Relaxed structures: BaAuGe2

Films of BaAuGe2 were cut with (001) or (100) faces. Each has the bulk's composition, and bare surfaces. Indices refer to the conventional cell of the ordered crystal (Cmcm). The in-plane lattice was held at the bulk's, and all atoms relaxed.

BaAuGe2 (Cmcm), relaxed in PBEsol (GPAW):
{"group": "Cmcm", "cell": {"a": 4.733, "b": 18.212, "c": 4.473}, "sites": [["Au", "4c", 0, 0.3222, 0.75], ["Ba", "4c", 0, 0.1074, 0.75], ["Ge", "4c", 0, 0.2487, 0.25], ["Ge", "4c", 0, 0.4641, 0.75]]}

The (001) surface of BaAuGe2 (Cmcm), 11.2 Å film, relaxed in r2SCAN (VASP):
20
Lattice="9.488 -0.0198 0 -1.2094 4.6553 0 0 0 21.9288" pbc="T T F"
Ba 1.984 0.515 6.324
Ge 4.029 3.531 6.396
Ge 8.321 2.162 6.617
Au 5.816 1.511 6.691
Au 2.546 3.146 8.609
Ge 4.268 1.109 8.693
Ge -0.025 2.478 8.718
Ba 6.361 4.137 8.825
Ba 1.843 0.479 10.964
Au 5.535 1.438 10.964
Ge 8.208 2.132 10.964
Ge 3.783 3.468 10.964
Ba 6.361 4.137 13.104
Ge 4.268 1.109 13.235
Ge -0.025 2.478 13.21
Au 2.546 3.146 13.319
Au 5.816 1.511 15.238
Ge 8.321 2.162 15.311
Ge 4.029 3.531 15.533
Ba 1.984 0.515 15.605

The (001) surface of BaAuGe2 (Cmcm), 11.2 Å film, relaxed in PBEsol (GPAW):
20
Lattice="9.4082 -0.0005 0 -1.19 4.5804 0 0 0 21.9288" pbc="T T F"
Ba 1.956 0.508 6.366
Ge 3.98 3.479 6.402
Ge 8.24 2.141 6.605
Au 5.745 1.492 6.663
Au 2.523 3.1 8.631
Ge 4.253 1.105 8.726
Ge -0.012 2.442 8.725
Ba 6.32 4.087 8.812
Ba 1.832 0.476 10.964
Au 5.565 1.446 10.964
Ge 8.152 2.118 10.964
Ge 3.779 3.426 10.964
Ba 6.32 4.087 13.117
Ge 4.253 1.105 13.203
Ge -0.012 2.442 13.204
Au 2.523 3.1 13.298
Au 5.745 1.492 15.266
Ge 8.24 2.141 15.323
Ge 3.98 3.479 15.526
Ba 1.956 0.508 15.563

The (100) surface of BaAuGe2 (Cmcm), 11.8 Å film, relaxed in r2SCAN (VASP):
40
Lattice="18.3564 0 0 0 4.4751 0 0 0 22.476" pbc="T T F"
Ge 17.702 1.119 6.249
Ge 0.654 3.356 6.249
Ge 4.428 1.119 6.479
Ba 11.446 1.119 6.509
Ba 6.911 3.356 6.509
Ge 13.928 3.356 6.479
Au 15.176 1.119 6.647
Au 3.18 3.356 6.647
Ge 8.515 1.119 8.654
Ge 9.841 3.356 8.654
Au 5.9 1.119 8.837
Au 12.456 3.356 8.837
Ba 1.914 1.119 8.869
Ge 13.782 1.119 8.918
Ge 4.574 3.356 8.918
Ba 16.442 3.356 8.869
Ge 4.639 1.119 11.238
Ba 11.057 1.119 11.238
Au 15.101 1.119 11.238
Ge 17.695 1.119 11.238
Ge 0.662 3.356 11.238
Au 3.256 3.356 11.238
Ba 7.299 3.356 11.238
Ge 13.718 3.356 11.238
Ba 1.914 1.119 13.607
Au 5.9 1.119 13.639
Ge 13.782 1.119 13.557
Ge 4.574 3.356 13.557
Au 12.456 3.356 13.639
Ba 16.442 3.356 13.607
Ge 8.515 1.119 13.822
Ge 9.841 3.356 13.822
Au 15.176 1.119 15.829
Au 3.18 3.356 15.829
Ge 4.428 1.119 15.997
Ba 11.446 1.119 15.967
Ba 6.911 3.356 15.967
Ge 13.928 3.356 15.997
Ge 17.702 1.119 16.227
Ge 0.654 3.356 16.227

The (100) surface of BaAuGe2 (Cmcm), 11.8 Å film, relaxed in PBEsol (GPAW):
40
Lattice="18.2116 0 0 0 4.473 0 0 0 22.476" pbc="T T F"
Ge 17.557 1.118 6.332
Ge 0.655 3.355 6.332
Ge 4.423 1.118 6.537
Ge 13.789 3.355 6.537
Ba 11.335 1.118 6.562
Ba 6.877 3.355 6.562
Au 15.042 1.118 6.691
Au 3.17 3.355 6.691
Ge 8.454 1.118 8.704
Ge 9.757 3.355 8.704
Ba 1.91 1.118 8.895
Au 5.868 1.118 8.865
Ge 13.673 1.118 8.948
Ge 4.538 3.355 8.948
Au 12.343 3.355 8.865
Ba 16.302 3.355 8.895
Ge 4.607 1.118 11.238
Ba 10.97 1.118 11.238
Au 14.997 1.118 11.238
Ge 17.562 1.118 11.238
Ge 0.649 3.355 11.238
Au 3.214 3.355 11.238
Ba 7.241 3.355 11.238
Ge 13.604 3.355 11.238
Ge 13.673 1.118 13.528
Ge 4.538 3.355 13.528
Ba 1.91 1.118 13.581
Au 5.868 1.118 13.611
Au 12.343 3.355 13.611
Ba 16.302 3.355 13.581
Ge 8.454 1.118 13.772
Ge 9.757 3.355 13.772
Au 15.042 1.118 15.785
Au 3.17 3.355 15.785
Ge 4.423 1.118 15.939
Ba 11.335 1.118 15.914
Ba 6.877 3.355 15.914
Ge 13.789 3.355 15.939
Ge 17.557 1.118 16.144
Ge 0.655 3.355 16.144
